SmLu3S8 (P1)

This crystal was derived from GdS2 (P21/c) by replacing Gd by Lu, then replacing 25% of the Lu by Sm in an ordered pattern.

The geometry is from PBEsol (VASP, 500 eV cutoff). Single-point runs followed with TASK (VASP). Values from the machine-learned potential SevenNet-0 follow a separate relaxation.

Computing times, on virtual CPUs of a shared AMD EPYC server
Method | k-points | One run
PBEsol (VASP) | 4×8×4 | 50 min on 16 CPUs
TASK (VASP) | 4×8×4 | 63 min on 16 CPUs
HSE06 (VASP) | 2×5×2 | 1.7 h on 16 CPUs
SevenNet-0 | n/a | under 1 s on 1 CPU
One run is the wall time to compute the 12-atom cell from scratch, at fixed geometry with those k-points, plus any analysis of its bands, orbitals and charges, which differs between methods.

The formation energy's elemental references include the S8 molecule. PBEsol: Without U the 4f levels lie too near the Fermi level. TASK: Without U the 4f levels lie too near the Fermi level. TASK is a meta-GGA for band gaps, whose exchange depends strongly on the kinetic energy density, with LDA correlation. The density of states is a broadened average over interpolated bands, and can be 20% or more from the value at the Fermi level itself. The spins were started parallel, and another order may lie lower.

The crystal is triclinic (P1). Its primitive cell in fractional coordinates:
a, b, c = 7.823, 3.793, 7.612 Å; α, β, γ = 89.71°, 89.96°, 89.69°
S 0.1282 0.7426 0.1128
S 0.8678 0.2569 0.8751
S 0.862 0.2385 0.3739
S 0.1278 0.7548 0.6355
S 0.5032 0.6802 0.3888
S 0.5065 0.3332 0.6171
S 0.5056 0.1736 0.1107
S 0.4999 0.8262 0.8853
Sm 0.2241 0.2255 0.3716
Lu 0.7773 0.7819 0.6294
Lu 0.7769 0.7198 0.1276
Lu 0.2207 0.2669 0.8722

Property | Method and value
Formation energy (eV/atom) | SevenNet-0 gives −1.661
Spin moment per atom (μB) | PBEsol gives 0.43, TASK gives 0.44
Volume per atom (Å³) | PBEsol gives 18.82, SevenNet-0 gives 19.73
Bulk modulus (GPa) | SevenNet-0 gives 84
Density of states within 0.4 eV of E_F (states/eV per atom) | PBEsol gives 0.63, TASK gives 0.27

It has no band gap in PBEsol, and the states at the Fermi level are mainly Sm f.

At 0 K, SevenNet-0 finds no imaginary vibration in a supercell of 24 atoms. Its PBEsol energy of mixing from LuS2 and SmS2 in the P21/c structure is +4 meV/atom.